Relaxed structures from a DFT study of interstitial Ar in BaTiO3 (R3m)

They can include metastable forms and reference structures, such as a clean host or a free molecule. Learned potentials proposed many of the starting structures, and made any amorphous part.

A periodic cell (1 Ar, 12 Ba, 36 O and 12 Ti atoms, charge +4), relaxed in HSE06:
61
Lattice="-5.6797 6.5584 -4.6628 2.8399 8.198 4.6628 5.6797 6.5584 -4.6628" pbc="T T T"
O 1.476 12.276 -6.765
Ar -2.449 10.405 -6.659
Ti -2.679 8.025 -5.552
Ti 0.279 12.986 -5.593
Ba 0.038 16.354 -4.789
Ba 0.006 6.617 -4.692
O 2.781 6.685 -4.749
O 4.242 9.052 -4.671
Ba -5.639 6.572 -4.635
O -0.11 11.463 -4.58
Ba 2.965 11.515 -4.635
O 4.215 14.014 -4.578
O -2.857 6.552 -4.475
O -4.296 9.034 -4.546
O -1.462 9.022 -4.501
O 1.32 9.126 -4.548
O 1.415 13.972 -4.545
O 2.777 16.416 -4.512
Ba -2.84 11.68 -4.236
Ti 5.787 9.991 -3.666
Ti -2.733 4.896 -3.469
Ti 0.066 9.838 -3.515
Ti 2.995 14.85 -3.499
Ba -0.07 3.39 -2.354
O 1.462 5.849 -2.359
Ba 2.785 8.34 -2.353
Ba 5.71 13.162 -2.436
O -2.795 3.322 -2.278
O -1.348 5.802 -2.262
O 4.587 6.545 -2.319
O 5.367 7.792 -2.254
O -0.006 8.23 -2.257
O 6.946 10.576 -2.313
O 1.38 10.719 -2.273
O 4.185 10.697 -2.299
Ba 0.032 13.144 -2.259
O 2.836 13.095 -2.254
O 4.262 15.612 -2.314
Ba 3.13 17.973 -2.302
Ba -2.814 8.257 -2.219
O -1.516 15.393 -2.153
O -1.52 10.726 -2.132
O -2.92 13.075 -2.097
O 1.402 15.61 -2.078
Ti 0.087 6.624 -1.326
Ti 2.865 11.514 -1.337
Ti 5.881 16.461 -1.247
Ti -2.713 11.575 -1.048
O 0.059 4.941 0.001
O 1.419 7.42 0.035
Ba 0.036 9.872 -0.01
O 4.236 12.365 -0.006
O 2.848 9.849 0.063
O -1.433 12.331 0.131
O 1.355 12.383 0.11
O 4.199 7.425 0.207
O 6.975 12.442 0.191
Ti 5.503 13.341 0.752
Ti 2.824 8.276 0.982
O 4.756 10.08 2.223
O 1.388 9.097 2.366

A periodic cell (1 Ar, 12 Ba, 36 O and 12 Ti atoms, charge +3, net moment 1 μB), relaxed in HSE06:
61
Lattice="-5.6797 6.5584 -4.6628 2.8399 8.198 4.6628 5.6797 6.5584 -4.6628" pbc="T T T"
Ba 0.018 13.173 -9.279
O -1.346 11.892 -7.309
O -2.894 9.81 -6.881
O 1.57 12.281 -6.887
O 1.484 17.244 -6.889
O 2.824 9.785 -6.806
O 0.113 14.682 -6.796
Ti 0.516 13.156 -5.807
Ti 2.712 8.352 -5.707
O 1.441 18.822 -4.695
Ba -0.094 6.653 -4.616
O 1.416 9.043 -4.561
O 0.049 11.55 -4.602
Ba 0.111 16.585 -4.641
O -2.827 6.542 -4.518
O 2.755 6.508 -4.494
O 4.239 8.995 -4.484
O -1.364 9.128 -4.548
Ba 2.941 11.474 -4.535
O 1.515 13.925 -4.525
O 4.279 13.962 -4.521
O 2.875 16.334 -4.512
Ar -1.33 14.053 -4.379
Ti 2.518 4.989 -3.537
Ti 5.677 9.823 -3.514
Ti -0.127 10.031 -3.531
Ti 2.957 14.858 -3.469
Ba -2.755 8.33 -2.338
Ba 2.67 8.346 -2.303
O -1.357 10.72 -2.307
Ba 5.597 13.115 -2.253
Ba 2.873 17.952 -2.286
Ba -0.069 3.341 -2.237
O 1.429 5.735 -2.219
O -1.354 5.79 -2.155
O -0.005 8.166 -2.167
O 1.438 10.704 -2.196
O 2.845 13.063 -2.162
O -2.84 13.159 -2.221
O 1.344 15.602 -2.234
O 4.208 15.579 -2.2
O 4.214 10.632 -2.133
Ba 0.127 13.098 -2.105
O 4.236 6.222 -1.725
Ti -0.064 16.42 -1.285
Ti -0.101 6.657 -1.172
Ti 2.832 11.487 -1.201
Ti -2.953 11.654 -1.179
Ba -0.07 9.935 0.009
Ba 2.667 4.848 0.102
O -1.379 12.349 0.132
O 4.192 12.275 0.115
O 1.362 2.482 0.154
O -0.024 4.839 0.202
O 1.435 7.418 0.197
O 2.747 9.805 0.228
O 1.389 12.332 0.165
Ti 0.011 13.155 1.088
Ti 2.438 8.413 1.383
O 1.283 9.038 2.544
O 4.206 9.075 2.513

A periodic cell (1 Ar, 12 Ba, 36 O and 12 Ti atoms, charge +2), relaxed in HSE06:
61
Lattice="-5.6797 6.5584 -4.6628 2.8399 8.198 4.6628 5.6797 6.5584 -4.6628" pbc="T T T"
O -2.81 9.821 -6.909
O 2.802 9.835 -6.897
Ba 0.011 9.949 -6.929
O -1.406 12.359 -6.879
O 1.388 12.389 -6.927
Ti -2.656 8.31 -5.857
Ti -0.079 13.258 -5.947
Ba 2.709 11.627 -4.676
O -2.794 6.541 -4.556
Ba 0.028 6.622 -4.619
Ba 5.598 6.579 -4.64
O -1.489 9.046 -4.6
O 4.07 9.012 -4.603
O 1.401 14.061 -4.581
O 2.81 16.493 -4.569
O 2.782 6.508 -4.54
O 1.306 9.088 -4.543
O -0.04 11.455 -4.516
O 4.143 14.044 -4.535
O 1.43 18.935 -4.507
O -4.246 9.504 -3.934
Ti 5.214 9.921 -3.612
Ti 2.788 14.911 -3.622
Ti -2.751 5.119 -3.45
Ti 0.066 9.933 -3.521
O -1.473 5.756 -2.27
Ba -2.743 8.18 -2.251
Ba 2.734 8.2 -2.278
O 4.157 10.653 -2.285
Ba 0.035 13.214 -2.348
Ba 5.518 13.352 -2.346
O 1.388 15.606 -2.261
O 1.332 5.749 -2.199
O -0.044 8.161 -2.204
O 5.548 8.231 -2.232
O -1.493 10.722 -2.165
O 1.373 10.699 -2.236
O -2.852 13.084 -2.157
O 2.796 13.085 -2.213
O 4.206 15.659 -2.229
Ar 6.909 10.832 -2.033
Ti 5.624 16.48 -1.304
Ti 0.093 6.607 -1.163
Ti 2.73 11.615 -1.177
Ti -2.494 11.692 -0.987
O 1.241 2.154 -0.415
Ba 2.902 5.04 -0.023
Ba 0.056 9.842 0.02
O -0.217 4.909 0.084
O 1.325 7.318 0.089
O 4.189 7.391 0.073
O 2.774 9.759 0.112
O 1.433 12.318 0.064
O 4.28 12.292 0.058
O -1.329 12.371 0.128
Ba 5.497 9.815 0.204
Ti 5.697 13.121 1.04
Ti 2.888 8.262 1.189
O 4.197 8.939 2.302
Ba 2.817 11.541 2.281
O 1.313 9.058 2.424

A periodic cell (1 Ar, 12 Ba, 36 O and 12 Ti atoms, charge +1, net moment 1 μB), relaxed in HSE06:
61
Lattice="-5.6797 6.5584 -4.6628 2.8399 8.198 4.6628 5.6797 6.5584 -4.6628" pbc="T T T"
O 1.525 12.224 -6.966
Ba 0.07 9.771 -6.894
O -1.251 12.335 -6.868
O 1.425 17.189 -6.853
O -2.71 9.794 -6.839
Ti 2.782 8.213 -5.8
Ti -2.906 8.322 -5.747
Ti 0.057 13.062 -5.521
Ba 2.913 11.339 -4.767
O 1.446 13.986 -4.781
O 1.543 8.915 -4.654
Ba -5.62 6.611 -4.589
O -4.144 8.995 -4.601
O -1.341 8.985 -4.584
O 4.372 9.026 -4.551
O 0.075 11.474 -4.586
O -1.315 13.881 -4.566
O 2.974 6.442 -4.518
O -2.791 6.482 -4.538
Ba -0.042 6.643 -4.455
Ba -2.85 11.481 -4.469
Ba 0.192 16.193 -4.528
O 2.915 16.321 -4.541
O 1.488 18.779 -4.493
Ti -2.89 5.008 -3.421
Ti -0.131 9.761 -3.344
Ti 5.596 9.795 -3.265
Ti 2.867 14.651 -3.266
Ti 3.12 5.156 -3.195
O 2.141 12.763 -2.89
O -2.728 3.178 -2.254
O -1.331 5.675 -2.282
O 1.615 5.676 -2.273
O 0.027 8.176 -2.273
O 5.674 8.268 -2.291
O 1.403 10.459 -2.286
O -1.352 10.568 -2.293
O 4.241 10.699 -2.299
Ba 5.92 13.124 -2.328
O 1.577 15.432 -2.278
O 4.404 15.624 -2.29
Ba -2.838 8.196 -2.209
Ba 2.847 8.219 -2.231
O -1.322 15.605 -2.225
Ba -0.077 3.252 -2.074
O -2.801 12.962 -2.122
Ba -0.218 13.163 -2.143
O 3.498 13.432 -1.778
Ti 2.557 11.565 -1.484
Ti -0.035 6.526 -0.984
Ti -2.906 11.49 -0.959
O 1.545 12.22 -0.12
O 0.092 4.956 0.028
O -1.319 7.282 0.065
O 1.501 7.372 0.077
O 2.909 9.74 0.102
Ba -0.018 9.84 0.088
O -1.359 12.238 0.121
Ar 4.337 12.054 0.197
Ti 2.818 8.339 1.173
O 1.558 8.958 2.395

A periodic cell (1 Ar, 12 Ba, 36 O and 12 Ti atoms), relaxed in HSE06:
61
Lattice="-5.6797 6.5584 -4.6628 2.8399 8.198 4.6628 5.6797 6.5584 -4.6628" pbc="T T T"
Ba 0.065 13.177 -9.238
O 1.519 12.229 -6.973
O -1.253 12.341 -6.89
O 1.436 17.241 -6.859
O -2.682 9.786 -6.833
Ti -2.879 8.335 -5.703
Ti 0.072 13.06 -5.547
Ba 2.902 11.306 -4.804
O 1.466 13.985 -4.829
O 1.532 8.911 -4.653
O 2.937 16.486 -4.666
O -4.134 9.014 -4.59
O -1.34 8.962 -4.594
O 0.063 11.434 -4.627
O -1.292 13.866 -4.586
O -2.78 6.513 -4.525
O 2.961 6.469 -4.51
O 4.39 9.04 -4.529
Ba -2.846 11.501 -4.487
O 4.314 13.819 -4.539
Ba 0.224 16.152 -4.494
O 1.473 18.83 -4.512
Ba -0.025 6.644 -4.422
Ti -2.903 5.004 -3.444
Ti -0.075 9.823 -3.355
Ti 5.568 9.818 -3.282
Ti 3.117 5.16 -3.217
Ti 2.865 14.367 -3.151
O 1.978 12.675 -2.99
O -1.322 5.679 -2.257
O 1.611 5.669 -2.267
O 5.683 8.288 -2.285
O 1.394 10.426 -2.289
O -1.343 10.602 -2.335
O 4.23 10.725 -2.31
Ba 5.927 13.121 -2.307
O 1.615 15.37 -2.297
O 4.422 15.605 -2.29
Ba 2.903 17.927 -2.264
Ba -2.818 8.215 -2.211
O 0 8.151 -2.221
Ba 2.843 8.242 -2.184
O -2.801 13.067 -2.198
O -1.323 15.613 -2.204
Ba -0.077 3.253 -2.067
Ba -0.256 13.184 -2.129
O 3.565 13.406 -1.661
Ti 2.579 11.713 -1.559
Ti 5.601 16.372 -1.165
Ti -0.044 6.554 -0.979
Ti -2.941 11.46 -0.987
O 1.541 12.25 -0.142
O 0.088 4.941 0.041
O 1.464 7.364 0.083
Ba 0.002 9.854 0.071
O -1.332 12.298 0.124
O 2.916 9.682 0.158
Ar 4.335 11.972 0.239
Ti 2.822 8.304 1.25
O 1.539 8.976 2.44
O 0.109 11.37 2.391

A periodic cell (12 Ba, 36 O and 12 Ti atoms), relaxed in DD-RSH-CAM:
60
Lattice="-5.6797 6.5584 -4.6628 2.8399 8.198 4.6628 5.6797 6.5584 -4.6628" pbc="T T T"
O -2.84 9.795 -6.875
O 2.84 9.795 -6.875
O -1.378 12.32 -6.874
O 1.38 12.322 -6.876
O 0.001 14.713 -6.875
O 1.46 17.239 -6.874
Ti -0.001 13.113 -5.947
Ba 2.841 11.475 -4.679
O -2.84 6.515 -4.544
O 2.84 6.515 -4.544
O -1.378 9.041 -4.543
O 1.38 9.043 -4.544
O 4.301 9.041 -4.543
O 0.001 11.434 -4.544
O 1.46 13.96 -4.543
O 4.22 13.961 -4.544
O 2.84 16.353 -4.544
Ti -0.001 9.834 -3.616
Ti 5.679 9.834 -3.616
Ti 2.839 14.752 -3.616
Ba -2.839 8.196 -2.348
Ba 2.841 8.196 -2.348
Ba 0 13.115 -2.348
Ba 5.679 13.116 -2.348
Ba 2.84 18.034 -2.348
O -1.378 5.762 -2.212
O 1.38 5.763 -2.213
O 0.001 8.155 -2.212
O -1.46 10.683 -2.213
O 1.46 10.681 -2.212
O 4.22 10.683 -2.212
O -2.84 13.074 -2.213
O 2.84 13.074 -2.213
O -1.379 15.6 -2.211
O 1.38 15.601 -2.213
O 4.301 15.6 -2.211
Ti -0.001 6.554 -1.285
Ti -2.841 11.473 -1.284
Ti 2.838 11.473 -1.284
Ti -0.001 16.392 -1.284
Ti 5.679 16.392 -1.284
Ba 2.841 4.917 -0.016
Ba 0 9.836 -0.016
Ba 5.679 9.836 -0.016
Ba 2.839 14.755 -0.017
O 1.38 2.484 0.118
O 0.001 4.876 0.119
O 1.46 7.401 0.12
O 4.22 7.403 0.119
O 2.839 9.795 0.119
O -1.379 12.321 0.12
O 1.38 12.322 0.119
O 4.301 12.321 0.12
O 7.059 12.322 0.119
Ti 2.839 8.194 1.047
Ti -0.001 13.113 1.047
Ti 5.678 13.113 1.047
Ba 2.84 11.475 2.315
O 1.38 9.043 2.45
Ba 2.839 8.196 4.646
